Crystal record: NbTaV2Si4 (Pmm2)

NbTaV2Si4 was built from HfZrTi2Si4 (Pmm2; itself made from TiSi by substitution) by replacing Ti by V, then replacing Hf by Nb, then replacing Zr by Ta.

How was it computed?
We optimised the atoms and lattice with plane-wave PBEsol in VASP, keeping the symmetry.

Computing times, on virtual CPUs of a shared server
Method | k-points | One run
PBEsol (VASP) | 10×5×7 | not given
r2SCAN (GPAW) | 10×5×7 | 11 min on 2 CPUs
One run is the wall time to compute the 8-atom cell from scratch, at fixed geometry with those k-points, plus any analysis of its bands, orbitals and charges, which differs between methods.

The cell's proportions changed by 26% as it relaxed. The density of states is a broadened average over interpolated bands, and can be 20% or more from the value at the Fermi level itself.

What does the calculation predict?
Property | PBEsol
Formation energy (eV/atom) | −0.376
Volume per atom (Å³) | 14.27
Density of states at E_F (states/eV per atom) | 0.42

It has no band gap in PBEsol. The machine-learned potential SevenNet-0 has no result, as it relaxes the parent to another structure.

Where are the atoms?
data_NbTaV2Si4
_symmetry_space_group_name_H-M 'Pmm2'
_symmetry_Int_Tables_number 25
_cell_length_a 3.102
_cell_length_b 7.908
_cell_length_c 4.654
_cell_angle_alpha 90
_cell_angle_beta 90
_cell_angle_gamma 90
loop_
_atom_site_label
_atom_site_fract_x
_atom_site_fract_y
_atom_site_fract_z
Si1 0 0.2423 0.4888
Si2 0.5 0.2583 0.9871
V1 0 0.5 0.1172
V2 0.5 0 0.6178
Ta1 0 0 0.1103
Nb1 0.5 0.5 0.609